Relaxed structures: InSb

Biaxial strain was applied to InSb in the (001) plane. Positive strain is tensile. The atoms and the rest of the lattice relaxed, so that the only stress is the imposed one.

InSb (I-4m2), -1% biaxial strain in the (001) plane, relaxed in r2SCAN (VASP):
{"group": "I-4m2", "cell": {"a": 5.794, "c": 3.246}, "sites": [["In", "2d", 0, 0.5, 0.75], ["Sb", "2a", 0, 0, 0]]}

InSb (I-4m2), -1% biaxial strain in the (001) plane, relaxed in PBEsol (VASP):
{"group": "I-4m2", "cell": {"a": 5.75, "c": 3.192}, "sites": [["In", "2d", 0, 0.5, 0.75], ["Sb", "2a", 0, 0, 0]]}

InSb (I-4m2), -0.5% biaxial strain in the (001) plane, relaxed in r2SCAN (VASP):
{"group": "I-4m2", "cell": {"a": 5.824, "c": 3.234}, "sites": [["In", "2d", 0, 0.5, 0.75], ["Sb", "2a", 0, 0, 0]]}

InSb (I-4m2), -0.5% biaxial strain in the (001) plane, relaxed in PBEsol (VASP):
{"group": "I-4m2", "cell": {"a": 5.779, "c": 3.181}, "sites": [["In", "2d", 0, 0.5, 0.75], ["Sb", "2a", 0, 0, 0]]}

InSb (I-4m2), +0.5% biaxial strain in the (001) plane, relaxed in r2SCAN (VASP):
{"group": "I-4m2", "cell": {"a": 5.882, "c": 3.208}, "sites": [["In", "2d", 0, 0.5, 0.75], ["Sb", "2a", 0, 0, 0]]}

InSb (I-4m2), +0.5% biaxial strain in the (001) plane, relaxed in PBEsol (VASP):
{"group": "I-4m2", "cell": {"a": 5.837, "c": 3.16}, "sites": [["In", "2d", 0, 0.5, 0.75], ["Sb", "2a", 0, 0, 0]]}

InSb (I-4m2), +1% biaxial strain in the (001) plane, relaxed in r2SCAN (VASP):
{"group": "I-4m2", "cell": {"a": 5.911, "c": 3.195}, "sites": [["In", "2d", 0, 0.5, 0.75], ["Sb", "2a", 0, 0, 0]]}

InSb (I-4m2), +1% biaxial strain in the (001) plane, relaxed in PBEsol (VASP):
{"group": "I-4m2", "cell": {"a": 5.866, "c": 3.147}, "sites": [["In", "2d", 0, 0.5, 0.75], ["Sb", "2a", 0, 0, 0]]}

InSb (I-4m2), +1% biaxial strain in the (001) plane, other dimensions held, relaxed in r2SCAN (VASP):
{"group": "I-4m2", "cell": {"a": 5.911, "c": 3.221}, "sites": [["In", "2d", 0, 0.5, 0.75], ["Sb", "2a", 0, 0, 0]]}

InSb (I-4m2), +1% biaxial strain in the (001) plane, other dimensions held, relaxed in PBEsol (VASP):
{"group": "I-4m2", "cell": {"a": 5.866, "c": 3.17}, "sites": [["In", "2d", 0, 0.5, 0.75], ["Sb", "2a", 0, 0, 0]]}
